Relaxed structures from a DFT study of S on O's site in ZnO (P63mc); neutral

They can include metastable forms, forms that only their symmetry keeps from distorting, and reference structures, such as a clean host or a free molecule. Many lattices were held, and may come from another functional.

A supercell with the defect (35 O, 1 S and 36 Zn atoms), relaxed in r2SCAN:
72
Lattice="9.7223 0 0 4.8612 8.4198 0 0 0 10.4402" pbc="T T T"
Zn 4.865 4.68 0.011
Zn 9.725 7.487 0.001
S 9.719 1.869 1.945
O 3.286 1.87 1.97
O 6.431 1.87 1.97
O 4.859 4.676 1.984
O 8.075 4.717 1.969
O 11.364 4.717 1.97
O 6.502 7.441 1.97
O 12.937 7.441 1.97
O 9.719 7.483 1.983
Zn 4.858 0.922 2.619
Zn 3.235 3.738 2.59
Zn 6.481 3.738 2.59
Zn 4.858 6.55 2.59
Zn 8.108 6.552 2.619
Zn 11.329 6.552 2.619
Zn 1.806 0.825 2.706
Zn 7.909 0.824 2.707
Zn 9.719 3.957 2.706
O 4.863 0.93 4.593
O 3.247 3.747 4.574
O 6.481 3.747 4.574
O 4.864 6.547 4.574
O 8.111 6.555 4.593
O 11.338 6.555 4.593
O 1.662 0.915 4.665
O 8.065 0.915 4.665
O 9.725 3.789 4.665
Zn 3.273 1.896 5.238
Zn 6.455 1.896 5.238
Zn 9.726 1.874 5.164
Zn 4.865 4.68 5.215
Zn 8.072 4.695 5.237
Zn 11.38 4.695 5.238
Zn 6.48 7.451 5.237
Zn 9.725 7.487 5.239
Zn 12.971 7.45 5.238
O 3.262 1.886 7.202
O 6.455 1.886 7.201
O 9.72 1.869 7.167
O 4.859 4.676 7.195
O 8.072 4.688 7.202
O 11.367 4.688 7.202
O 6.476 7.453 7.201
O 9.719 7.482 7.212
O 12.963 7.453 7.202
Zn 1.636 0.921 7.737
Zn 8.079 0.921 7.737
Zn 9.719 3.762 7.737
Zn 4.857 0.929 7.85
Zn 3.246 3.744 7.851
Zn 6.469 3.744 7.851
Zn 4.857 6.536 7.851
Zn 8.101 6.547 7.85
Zn 11.336 6.547 7.85
O 1.661 0.915 9.708
O 8.066 0.915 9.707
O 9.725 3.788 9.708
O 4.863 0.935 9.819
O 3.241 3.743 9.825
O 6.486 3.743 9.825
O 4.863 6.553 9.825
O 8.106 6.552 9.819
O 11.342 6.552 9.819
Zn 9.725 1.873 10.14
Zn 3.231 1.863 10.43
Zn 6.498 1.863 10.431
Zn 8.12 4.674 10.43
Zn 11.331 4.674 10.43
Zn 6.487 7.503 10.431
Zn 12.963 7.503 10.431

A supercell with the defect (95 O, 1 S and 96 Zn atoms), relaxed in r2SCAN:
192
Lattice="12.9631 0 0 6.4815 11.2264 0 0 0 15.6603" pbc="T T T"
Zn 4.856 4.675 -0.001
Zn 8.109 4.675 -0.001
Zn 6.482 7.492 -0.001
O 3.313 1.866 1.976
O 6.481 1.883 1.969
O 9.649 1.866 1.976
S 12.962 1.87 1.955
O 4.858 4.676 1.98
O 8.104 4.676 1.98
O 11.31 4.742 1.976
O 14.615 4.742 1.976
O 6.481 7.486 1.981
O 9.711 7.477 1.969
O 12.962 7.491 1.981
O 16.214 7.477 1.969
O 8.141 10.23 1.976
O 17.783 10.229 1.976
O 11.349 10.286 1.981
O 14.576 10.286 1.981
Zn 4.906 0.924 2.62
Zn 8.054 0.924 2.619
Zn 3.232 3.737 2.602
Zn 6.481 3.748 2.601
Zn 9.729 3.736 2.602
Zn 4.866 6.545 2.602
Zn 8.095 6.545 2.601
Zn 11.328 6.593 2.62
Zn 14.596 6.593 2.62
Zn 9.753 9.32 2.62
Zn 16.17 9.32 2.619
Zn 6.48 9.364 2.602
Zn 12.962 9.354 2.613
Zn 1.823 0.817 2.701
Zn 11.138 0.817 2.702
Zn 12.962 3.976 2.701
O 4.87 0.933 4.599
O 8.094 0.933 4.599
O 3.241 3.742 4.589
O 6.482 3.741 4.585
O 9.723 3.742 4.589
O 4.861 6.55 4.585
O 8.104 6.55 4.585
O 11.342 6.557 4.599
O 14.585 6.557 4.599
O 9.73 9.35 4.599
O 16.197 9.35 4.599
O 6.482 9.356 4.589
O 12.963 9.356 4.593
O 1.661 0.913 4.662
O 11.303 0.912 4.662
O 12.964 3.788 4.661
Zn 6.482 1.879 5.23
Zn 12.964 1.871 5.173
Zn 4.866 4.68 5.211
Zn 8.099 4.68 5.211
Zn 6.482 7.48 5.211
Zn 9.717 7.481 5.229
Zn 12.964 7.488 5.228
Zn 16.21 7.481 5.229
Zn 11.346 10.29 5.228
Zn 14.582 10.29 5.228
Zn 3.268 1.885 5.251
Zn 9.696 1.885 5.251
Zn 11.318 4.694 5.251
Zn 14.61 4.694 5.251
Zn 8.104 10.261 5.25
Zn 17.823 10.26 5.251
O 3.25 1.875 7.224
O 6.481 1.874 7.206
O 9.712 1.875 7.224
O 12.962 1.871 7.176
O 4.866 4.68 7.192
O 8.096 4.68 7.192
O 11.334 4.683 7.224
O 14.592 4.683 7.224
O 6.481 7.477 7.192
O 9.718 7.482 7.205
O 12.962 7.487 7.205
O 16.206 7.482 7.206
O 8.102 10.28 7.224
O 11.344 10.289 7.205
O 14.581 10.289 7.205
O 17.822 10.28 7.224
Zn 1.615 0.938 7.813
Zn 4.868 0.93 7.837
Zn 8.094 0.93 7.838
Zn 11.347 0.938 7.813
Zn 3.253 3.748 7.834
Zn 6.481 3.745 7.833
Zn 9.709 3.749 7.834
Zn 12.962 3.736 7.813
Zn 4.863 6.546 7.833
Zn 8.098 6.546 7.833
Zn 11.342 6.557 7.837
Zn 14.582 6.557 7.837
Zn 6.481 9.34 7.834
Zn 9.729 9.35 7.837
Zn 12.962 9.355 7.839
Zn 16.195 9.35 7.838
O 1.623 0.935 9.8
O 4.87 0.931 9.812
O 8.094 0.931 9.813
O 11.341 0.935 9.8
O 3.252 3.749 9.808
O 6.482 3.745 9.812
O 9.713 3.749 9.807
O 12.964 3.746 9.8
O 4.863 6.549 9.812
O 8.101 6.549 9.812
O 11.344 6.559 9.812
O 14.584 6.559 9.812
O 6.482 9.345 9.808
O 9.731 9.352 9.812
O 12.964 9.356 9.816
O 16.196 9.352 9.813
Zn 3.249 1.875 10.414
Zn 6.482 1.875 10.446
Zn 9.716 1.875 10.414
Zn 12.964 1.872 10.414
Zn 4.866 4.681 10.45
Zn 8.099 4.681 10.45
Zn 11.337 4.684 10.413
Zn 14.591 4.684 10.414
Zn 6.482 7.481 10.449
Zn 9.72 7.484 10.446
Zn 12.964 7.488 10.447
Zn 16.207 7.484 10.446
Zn 8.104 10.284 10.414
Zn 11.346 10.291 10.447
Zn 14.582 10.291 10.447
Zn 17.824 10.284 10.414
O 3.259 1.882 12.391
O 6.481 1.874 12.423
O 9.702 1.882 12.391
O 12.962 1.871 12.402
O 4.863 4.679 12.427
O 8.099 4.679 12.427
O 11.323 4.689 12.391
O 14.602 4.689 12.391
O 6.481 7.482 12.427
O 9.719 7.483 12.423
O 12.962 7.485 12.424
O 16.206 7.483 12.423
O 8.101 10.269 12.391
O 11.343 10.29 12.425
O 14.582 10.29 12.425
O 17.824 10.269 12.391
Zn 1.646 0.921 12.963
Zn 4.861 0.936 13.048
Zn 8.1 0.936 13.048
Zn 11.315 0.921 12.963
Zn 3.239 3.742 13.049
Zn 9.722 3.741 13.049
Zn 12.962 3.773 12.963
Zn 11.34 6.549 13.048
Zn 14.584 6.549 13.048
Zn 6.481 9.356 13.049
Zn 9.721 9.354 13.049
Zn 16.204 9.354 13.049
Zn 6.481 3.743 13.055
Zn 4.861 6.548 13.055
Zn 8.1 6.548 13.055
Zn 12.962 9.355 13.055
O 1.662 0.912 14.934
O 11.302 0.912 14.934
O 12.964 3.79 14.934
O 4.864 0.934 15.026
O 8.1 0.934 15.026
O 3.233 3.738 15.032
O 6.482 3.746 15.034
O 9.731 3.737 15.032
O 4.865 6.548 15.034
O 8.1 6.548 15.034
O 11.343 6.552 15.026
O 14.584 6.552 15.026
O 6.482 9.366 15.032
O 9.725 9.355 15.027
O 12.963 9.356 15.035
O 16.202 9.355 15.027
Zn 12.964 1.872 15.364
Zn 6.482 1.872 15.649
Zn 9.722 7.484 15.65
Zn 16.205 7.484 15.65
Zn 3.234 1.862 15.655
Zn 9.731 1.862 15.655
Zn 11.356 4.676 15.654
Zn 14.572 4.676 15.654
Zn 12.964 7.483 15.656
Zn 8.107 10.303 15.655
Zn 11.342 10.292 15.656
Zn 14.585 10.292 15.655
Zn 17.82 10.303 15.655

A supercell with the defect (35 O, 1 S and 36 Zn atoms), relaxed in HSE06 with r2SCAN's correction to the forces for the k-mesh:
72
Lattice="9.7644 0 0 4.8822 8.4562 0 0 0 10.4873" pbc="T T T"
Zn 4.885 4.7 0.009
Zn 9.767 7.519 0.001
O 3.299 1.877 1.981
O 6.461 1.877 1.981
S 9.762 1.877 1.952
O 4.88 4.696 1.992
O 8.112 4.738 1.981
O 11.413 4.737 1.981
O 6.531 7.475 1.981
O 9.763 7.516 1.994
O 12.993 7.474 1.981
Zn 4.879 0.928 2.628
Zn 3.249 3.755 2.604
Zn 6.51 3.755 2.604
Zn 4.88 6.578 2.604
Zn 8.143 6.58 2.628
Zn 11.381 6.579 2.628
Zn 1.812 0.829 2.716
Zn 7.946 0.829 2.717
Zn 9.761 3.972 2.717
O 4.884 0.934 4.614
O 3.26 3.762 4.598
O 6.508 3.762 4.598
O 4.884 6.574 4.598
O 8.145 6.582 4.613
O 11.387 6.582 4.614
O 1.667 0.919 4.683
O 8.1 0.918 4.684
O 9.766 3.804 4.683
Zn 9.767 1.881 5.191
Zn 4.885 4.7 5.238
Zn 3.284 1.901 5.26
Zn 6.484 1.901 5.26
Zn 8.108 4.714 5.26
Zn 11.425 4.714 5.26
Zn 6.508 7.484 5.26
Zn 9.767 7.519 5.259
Zn 13.025 7.484 5.26
O 3.276 1.894 7.234
O 6.485 1.893 7.234
O 9.762 1.878 7.202
O 4.88 4.696 7.229
O 8.11 4.709 7.234
O 11.415 4.709 7.234
O 6.505 7.488 7.234
O 9.762 7.515 7.243
O 13.019 7.487 7.234
Zn 1.645 0.926 7.776
Zn 8.114 0.926 7.777
Zn 9.762 3.78 7.777
Zn 4.879 0.934 7.884
Zn 3.26 3.761 7.883
Zn 6.499 3.761 7.883
Zn 4.879 6.566 7.883
Zn 8.137 6.577 7.884
Zn 11.386 6.577 7.884
O 1.668 0.92 9.756
O 8.101 0.919 9.756
O 9.766 3.804 9.756
O 4.884 0.939 9.863
O 3.255 3.759 9.868
O 6.513 3.759 9.868
O 4.884 6.581 9.868
O 8.141 6.58 9.863
O 11.391 6.58 9.863
Zn 9.768 1.882 10.183
Zn 3.246 1.873 10.477
Zn 6.524 1.872 10.478
Zn 8.153 4.695 10.477
Zn 11.381 4.695 10.478
Zn 6.514 7.534 10.477
Zn 13.019 7.534 10.478

A supercell with the defect (35 O, 1 S and 36 Zn atoms), relaxed in PBEsol with r2SCAN's correction to the forces for the k-mesh:
72
Lattice="9.708 0 0 4.854 8.4074 0 0 0 10.449" pbc="T T T"
Zn 4.859 4.674 0.011
Zn 9.712 7.476 0.002
S 9.704 1.865 1.944
O 3.279 1.867 1.969
O 6.421 1.867 1.97
O 4.851 4.668 1.983
O 8.062 4.708 1.969
O 11.347 4.707 1.969
O 6.49 7.429 1.969
O 12.918 7.429 1.97
O 9.705 7.471 1.982
Zn 4.849 0.919 2.623
Zn 3.229 3.732 2.595
Zn 6.47 3.732 2.596
Zn 4.85 6.539 2.596
Zn 8.096 6.542 2.623
Zn 11.311 6.541 2.623
Zn 1.799 0.824 2.708
Zn 7.9 0.823 2.709
Zn 9.703 3.947 2.707
O 4.857 0.929 4.596
O 3.243 3.741 4.577
O 6.471 3.742 4.577
O 4.857 6.537 4.577
O 8.1 6.546 4.596
O 11.322 6.546 4.596
O 1.659 0.915 4.665
O 8.055 0.915 4.665
O 9.711 3.783 4.664
Zn 3.268 1.893 5.243
Zn 6.448 1.893 5.243
Zn 9.712 1.872 5.169
Zn 4.858 4.674 5.223
Zn 8.061 4.688 5.242
Zn 11.363 4.688 5.242
Zn 6.471 7.441 5.243
Zn 12.953 7.441 5.243
Zn 9.712 7.477 5.245
O 3.256 1.882 7.206
O 6.445 1.882 7.206
O 9.704 1.866 7.168
O 4.851 4.668 7.2
O 8.061 4.681 7.206
O 11.349 4.68 7.206
O 6.466 7.443 7.206
O 12.943 7.442 7.206
O 9.704 7.471 7.216
Zn 1.632 0.92 7.747
Zn 8.067 0.92 7.747
Zn 9.704 3.755 7.747
Zn 4.85 0.927 7.859
Zn 3.241 3.738 7.858
Zn 6.459 3.738 7.858
Zn 4.849 6.526 7.859
Zn 8.088 6.538 7.858
Zn 11.319 6.537 7.858
O 1.659 0.915 9.717
O 8.055 0.915 9.717
O 9.711 3.784 9.717
O 4.857 0.935 9.826
O 3.237 3.738 9.831
O 6.477 3.738 9.831
O 4.856 6.544 9.831
O 8.094 6.543 9.826
O 11.327 6.543 9.826
Zn 9.712 1.873 10.155
Zn 3.228 1.862 10.441
Zn 6.489 1.862 10.443
Zn 8.109 4.668 10.442
Zn 11.316 4.669 10.442
Zn 6.477 7.493 10.442
Zn 12.946 7.493 10.442
